Relaxed structures: NiTiO3

Films of NiTiO3 with (11-20) faces were cut to different thicknesses. Each has the bulk's composition, and bare surfaces. The in-plane lattice was held at the bulk's, and all atoms relaxed.

The (11-20) surface of NiTiO3 (R-3), 5.0 Å film, spin-polarized, not the ground state, relaxed in HSE06:
20
Lattice="7.3991 -0.0464 0 -0.5457 5.4057 0 0 0 17.4212" pbc="T T F"
O 5.162 2.871 6.581
O 2.817 0.788 6.743
O 0.251 4.511 6.802
Ti 1.148 0.832 7.485
Ni 4.611 1.241 7.542
Ti 5.921 4.096 7.491
Ni 2.207 4.322 7.508
O 6.629 0.782 7.868
O 4.032 4.63 8.231
O 1.619 2.609 8.356
O 1.808 0.071 9.066
O 6.248 3.409 9.19
O 4.196 1.851 9.553
Ni 6.214 1.393 9.88
Ti 2.279 1.847 9.936
Ni 0.674 3.763 9.913
Ti 4.359 3.943 9.93
O 2.63 3.574 10.619
O 0.61 1.892 10.678
O 5.118 5.168 10.84

The (11-20) surface of NiTiO3 (R-3), 5.0 Å film, spin-polarized, not the ground state, relaxed in PBEsol:
20
Lattice="7.333 0 0 -0.5074 5.3376 0 0 0 17.4212" pbc="T T F"
O 5.123 2.794 6.588
O 2.854 0.797 6.79
O 0.25 4.474 6.759
Ti 1.115 0.837 7.506
Ni 4.578 1.232 7.545
Ti 5.868 4.07 7.483
Ni 2.184 4.327 7.531
O 6.558 0.851 7.953
O 4.004 4.598 8.235
O 1.639 2.619 8.333
O 1.774 0.05 9.089
O 6.234 3.408 9.187
O 4.188 1.818 9.468
Ni 6.168 1.437 9.876
Ti 2.298 1.831 9.915
Ni 0.722 3.68 9.89
Ti 4.37 3.936 9.939
O 0.558 1.872 10.631
O 2.655 3.532 10.663
O 5.115 5.213 10.834

The (11-20) surface of NiTiO3 (R-3), 5.0 Å film, spin-polarized, not the ground state, relaxed in r2SCAN:
20
Lattice="7.3885 -0.0301 0 -0.5331 5.3909 0 0 0 17.4212" pbc="T T F"
O 5.141 2.85 6.582
O 2.834 0.8 6.749
O 0.256 4.502 6.781
Ti 1.137 0.845 7.48
Ni 4.604 1.241 7.549
Ti 5.913 4.094 7.484
Ni 2.201 4.338 7.52
O 6.611 0.812 7.892
O 4.023 4.632 8.236
O 1.62 2.625 8.358
O 1.808 0.055 9.063
O 6.26 3.409 9.186
O 4.205 1.839 9.529
Ni 6.212 1.409 9.873
Ti 2.29 1.836 9.941
Ni 0.694 3.733 9.901
Ti 4.37 3.947 9.937
O 2.639 3.569 10.64
O 0.593 1.88 10.672
O 5.142 5.191 10.839

The (11-20) surface of NiTiO3 (R-3), 7.5 Å film, spin-polarized, not the ground state, relaxed in HSE06:
30
Lattice="7.3991 -0.0464 0 -0.5457 5.4057 0 0 0 19.9225" pbc="T T F"
O 5.206 2.952 6.505
O 2.802 0.801 6.745
O 0.274 4.553 6.819
Ni 4.626 1.291 7.355
Ti 5.968 4.174 7.44
Ti 1.172 0.961 7.539
Ni 2.143 4.308 7.554
O 6.599 0.81 7.821
O 4.007 4.566 8.274
O 1.55 2.586 8.426
O 1.808 0.059 9.094
O 6.279 3.499 9.158
O 4.165 1.873 9.254
Ni 6.153 1.589 9.845
Ti 4.372 3.781 9.864
Ti 2.481 1.579 10.058
Ni 0.701 3.77 10.078
O 2.689 3.486 10.669
O 0.575 1.86 10.765
O 5.045 5.3 10.829
O 5.304 2.774 11.497
O 2.847 0.793 11.648
O 0.254 4.549 12.102
Ni 4.711 1.051 12.369
Ti 5.681 4.398 12.384
Ti 0.885 1.185 12.482
Ni 2.228 4.068 12.568
O 6.58 0.806 13.104
O 4.051 4.558 13.177
O 1.647 2.408 13.418

The (11-20) surface of NiTiO3 (R-3), 7.5 Å film, spin-polarized, not the ground state, relaxed in PBEsol:
30
Lattice="7.333 0 0 -0.5074 5.3376 0 0 0 19.9225" pbc="T T F"
O 5.177 2.841 6.545
O 2.822 0.796 6.77
O 0.288 4.503 6.796
Ni 4.581 1.241 7.393
Ti 5.914 4.142 7.437
Ti 1.132 0.96 7.572
Ni 2.13 4.317 7.584
O 6.537 0.862 7.911
O 3.988 4.556 8.245
O 1.557 2.598 8.445
O 1.782 0.034 9.114
O 4.154 1.844 9.232
O 6.273 3.496 9.161
Ni 6.094 1.626 9.858
Ti 4.359 3.757 9.86
Ti 2.466 1.581 10.062
Ni 0.732 3.712 10.065
O 2.672 3.493 10.691
O 0.552 1.842 10.762
O 5.043 5.304 10.808
O 5.269 2.74 11.477
O 2.838 0.782 11.678
O 0.289 4.475 12.012
Ni 4.696 1.021 12.338
Ti 5.693 4.377 12.351
Ti 0.912 1.196 12.485
Ni 2.245 4.096 12.53
O 6.538 0.835 13.127
O 4.004 4.542 13.153
O 1.649 2.496 13.377

The (11-20) surface of NiTiO3 (R-3), 7.5 Å film, spin-polarized, not the ground state, relaxed in r2SCAN:
30
Lattice="7.3885 -0.0301 0 -0.5331 5.3909 0 0 0 19.9225" pbc="T T F"
O 5.19 2.907 6.523
O 2.814 0.802 6.747
O 0.279 4.537 6.801
Ni 4.618 1.261 7.377
Ti 5.959 4.166 7.434
Ti 1.158 0.974 7.54
Ni 2.137 4.322 7.559
O 6.588 0.833 7.858
O 3.998 4.582 8.258
O 1.552 2.603 8.432
O 1.806 0.046 9.095
O 4.171 1.867 9.245
O 6.288 3.505 9.159
Ni 6.144 1.605 9.851
Ti 4.37 3.788 9.862
Ti 2.486 1.573 10.06
Ni 0.712 3.755 10.072
O 2.684 3.494 10.677
O 0.568 1.856 10.763
O 5.05 5.315 10.827
O 5.303 2.758 11.491
O 2.858 0.779 11.664
O 0.268 4.528 12.065
Ni 4.718 1.039 12.364
Ti 5.697 4.387 12.383
Ti 0.896 1.195 12.489
Ni 2.238 4.1 12.545
O 6.576 0.824 13.122
O 4.042 4.559 13.175
O 1.665 2.454 13.399

The (11-20) surface of NiTiO3 (R-3), 10.0 Å film, spin-polarized, not the ground state, relaxed in HSE06:
40
Lattice="7.3991 -0.0464 0 -0.5457 5.4057 0 0 0 22.4238" pbc="T T F"
O 5.197 2.956 6.491
O 2.806 0.803 6.726
O 0.276 4.541 6.834
Ni 4.633 1.29 7.351
Ti 5.95 4.167 7.443
Ti 1.173 0.935 7.524
Ni 2.172 4.313 7.543
O 6.605 0.808 7.809
O 4.023 4.584 8.278
O 1.568 2.587 8.422
O 1.834 0.073 9.076
O 4.177 1.869 9.244
O 6.26 3.483 9.16
Ni 6.115 1.56 9.877
Ti 4.412 3.879 9.919
Ti 2.526 1.634 10.007
Ni 0.708 3.741 9.971
O 2.696 3.5 10.657
O 0.564 1.835 10.782
O 4.992 5.303 10.911
O 5.288 2.736 11.512
O 2.863 0.845 11.641
O 0.184 4.585 11.766
Ti 0.901 1.046 12.417
Ni 4.711 1.073 12.547
Ti 5.868 4.159 12.504
Ni 2.173 4.345 12.453
O 6.649 0.764 13.18
O 1.593 2.606 13.348
O 4.02 4.556 13.264
O 1.859 0.093 14.001
O 6.257 3.455 14.145
O 4.221 1.825 14.615
Ti 2.253 1.745 14.899
Ni 0.709 3.773 14.881
Ti 4.33 3.872 14.981
Ni 6.193 1.343 15.073
O 2.605 3.545 15.59
O 0.621 1.877 15.698
O 5.083 5.083 15.933

The (11-20) surface of NiTiO3 (R-3), 10.0 Å film, spin-polarized, not the ground state, relaxed in PBEsol:
40
Lattice="7.333 0 0 -0.5074 5.3376 0 0 0 22.4238" pbc="T T F"
O 5.167 2.844 6.537
O 2.83 0.798 6.761
O 0.279 4.501 6.8
Ni 4.586 1.246 7.398
Ti 5.896 4.133 7.446
Ti 1.132 0.938 7.562
Ni 2.152 4.324 7.566
O 6.541 0.86 7.926
O 3.995 4.566 8.261
O 1.574 2.603 8.424
O 1.807 0.047 9.101
O 4.174 1.846 9.232
O 6.256 3.479 9.168
Ni 6.061 1.593 9.887
Ti 4.4 3.865 9.926
Ti 2.506 1.643 10.013
Ni 0.741 3.682 9.971
O 2.68 3.5 10.688
O 0.546 1.821 10.758
O 4.987 5.3 10.924
O 5.251 2.706 11.499
O 2.867 0.848 11.666
O 0.225 4.506 11.736
Ti 0.907 1.026 12.41
Ni 4.684 1.076 12.536
Ti 5.839 4.141 12.498
Ni 2.164 4.324 12.453
O 6.572 0.822 13.192
O 1.606 2.622 13.323
O 3.982 4.528 13.256
O 1.839 0.066 13.999
O 6.244 3.44 14.163
O 4.205 1.809 14.497
Ti 2.281 1.731 14.862
Ni 0.754 3.683 14.857
Ni 6.16 1.423 15.026
Ti 4.343 3.873 14.978
O 2.626 3.505 15.623
O 0.583 1.871 15.663
O 5.071 5.162 15.887

The (11-20) surface of NiTiO3 (R-3), 10.0 Å film, spin-polarized, not the ground state, relaxed in r2SCAN:
40
Lattice="7.3885 -0.0301 0 -0.5331 5.3909 0 0 0 22.4238" pbc="T T F"
O 5.18 2.914 6.508
O 2.819 0.804 6.729
O 0.277 4.531 6.812
Ni 4.624 1.265 7.372
Ti 5.94 4.16 7.438
Ti 1.159 0.949 7.525
Ni 2.165 4.328 7.545
O 6.591 0.835 7.856
O 4.011 4.597 8.266
O 1.569 2.606 8.419
O 1.83 0.061 9.078
O 4.185 1.866 9.235
O 6.27 3.49 9.163
Ni 6.108 1.576 9.875
Ti 4.409 3.889 9.921
Ti 2.527 1.633 10.008
Ni 0.721 3.728 9.968
O 2.691 3.509 10.671
O 0.554 1.836 10.771
O 4.998 5.318 10.917
O 5.285 2.723 11.507
O 2.874 0.844 11.653
O 0.204 4.563 11.753
Ti 0.9 1.048 12.416
Ni 4.708 1.075 12.549
Ti 5.874 4.152 12.503
Ni 2.174 4.344 12.455
O 6.631 0.785 13.189
O 1.598 2.62 13.346
O 4.013 4.551 13.261
O 1.858 0.075 14.005
O 6.272 3.444 14.158
O 4.225 1.816 14.568
Ti 2.269 1.731 14.899
Ni 0.73 3.743 14.879
Ti 4.343 3.882 14.986
Ni 6.193 1.385 15.052
O 2.618 3.54 15.612
O 0.609 1.876 15.695
O 5.103 5.127 15.916
